Trigonal Zn3CdCl6Br2 from first principles

Zn3CdCl6Br2 was modelled from Mg2Cl3Br (P3m1; itself made from MgCl2 by substitution) by replacing Mg by Cd, then replacing 75% of the Cd by Zn in an ordered pattern. Its cell repeats the parent's along one axis only, so it is a superlattice, whose gap and energy can be far from those of a well-mixed alloy.

Method
We optimised the atoms and lattice with plane-wave PBE+D3(BJ) in our DFT code, keeping the symmetry. We then ran the hybrid HSE06@PBE (GPAW) on the result.

Computing times, on virtual CPUs of a shared Intel Xeon (Granite Rapids) server
Method | k-points | One run
PBE+D3(BJ) (our DFT code) | 8×8×1 | 73 s on 1 CPU
HSE06@PBE (GPAW) | 4×4×1 | not given
PET-MAD-S 1.6+D3(BJ) | n/a | under 1 s on 1 CPU
One run is the wall time to compute the 12-atom cell from scratch, at fixed geometry with those k-points, plus any analysis of its bands, orbitals and charges, which differs between methods.

The formation energy's elemental references include the Br2 molecule.

Structure
data_Zn3CdCl6Br2
_symmetry_space_group_name_H-M 'P3m1'
_symmetry_Int_Tables_number 156
_cell_length_a 3.673
_cell_length_b 3.673
_cell_length_c 23.821
_cell_angle_alpha 90
_cell_angle_beta 90
_cell_angle_gamma 120
loop_
_atom_site_label
_atom_site_fract_x
_atom_site_fract_y
_atom_site_fract_z
Zn1 0.3333 0.6667 0.4912
Zn2 0.3333 0.6667 0.0001
Zn3 0.3333 0.6667 0.252
Cd1 0.3333 0.6667 0.7521
Cl1 0.6667 0.3333 0.4352
Cl2 0.6667 0.3333 0.9441
Cl3 0 0 0.3074
Cl4 0 0 0.8166
Cl5 0.6667 0.3333 0.1961
Cl6 0.6667 0.3333 0.6873
Br1 0 0 0.0634
Br2 0 0 0.5545

Properties
Property | PBE+D3(BJ) | HSE06@PBE
Band gap (eV) | 3.11 | 4.30
Formation energy (eV/atom) | −1.140 | n/a
Volume per atom (Å³) | 23.19 | n/a
Bulk modulus (GPa) | 23 | n/a

In PBE+D3(BJ) the gap is direct in this ordered cell; the valence edge is mainly Br p; the conduction edge is mainly Zn s and Cd s.

Stability
At 0 K, PBE+D3(BJ) finds a vibration that is very soft or unstable.